AgCdSeCl (R3m)

The starting structure is a calculated one from the Alexandria database (agm005191131).

VASP relaxed the cell in HSE06, with PBE PAW potentials (Cl, Se, Ag, Cd), a 450 eV cutoff, Gaussian smearing of 0.02 eV, 25% exact exchange screened at 0.2 1/Å, and energies, forces and stresses corrected to twice the k-points along each axis by r2SCAN's change. A copy was also relaxed with r2SCAN (VASP) and the machine-learned potential PET-MAD-S 1.6.

Computing times, on virtual CPUs of a shared Intel Xeon server
Method | k-points | One run
HSE06 (VASP) | 5×5×5 | 6.7 min on 8 CPUs
r2SCAN (VASP) | 8×8×8 | 4 min on 1 CPU
r2SCAN+D3(BJ) (VASP) | 8×8×8 | 7.6 min on 1 CPU
LMBJ (VASP) | 8×8×8 | 2.3 min on 1 CPU
r2SCAN0 (VASP) | 4×4×4 | 1.7 min on 4 CPUs
PET-MAD-S 1.6 | n/a | under 1 s on 1 CPU
One run is the wall time to compute the 4-atom cell from scratch, at fixed geometry with those k-points, plus any analysis of its bands, orbitals and charges, which differs between methods. Semilocal runs correct the energies, forces and stresses of HSE06 (VASP) for a coarse k-mesh, and a single run's time leaves them out.

{"space_group": "R3m (No. 160, hexagonal axes)", "abc_angstrom": [4.326, 4.326, 21.154], "angles": [90, 90, 120], "sites": [["Cl", "3a", 0, 0, 0.6164], ["Se", "3a", 0, 0, 0.1224], ["Ag", "3a", 0, 0, 0.0002], ["Cd", "3a", 0, 0, 0.4921]]}

At 0 K, PBEsol in the program VASP finds a vibration that is very soft or unstable, though r2SCAN finds no imaginary vibration at the zone centre.

Property | Method and value
Band gap (eV) | HSE06 gives 1.89, r2SCAN gives 1.26
Formation energy (eV/atom) | HSE06 gives −0.682, r2SCAN gives −0.668, PET-MAD-S 1.6 gives −0.690
Volume per atom (Å³) | HSE06 gives 28.57, r2SCAN gives 28.09, PET-MAD-S 1.6 gives 28.04
Bulk modulus (GPa) | PET-MAD-S 1.6 gives 40

In HSE06 the gap is direct; the valence edge is mainly Se p; the conduction edge is mainly Cd s and Ag s. r2SCAN0 typically makes a semiconductor's gap 0.7 eV too wide. The hybrid r2SCAN0 in the program VASP disagrees on the band gap, giving 2.81 eV. LDA in the program GPAW disagrees on the band gap, giving 0.57 eV.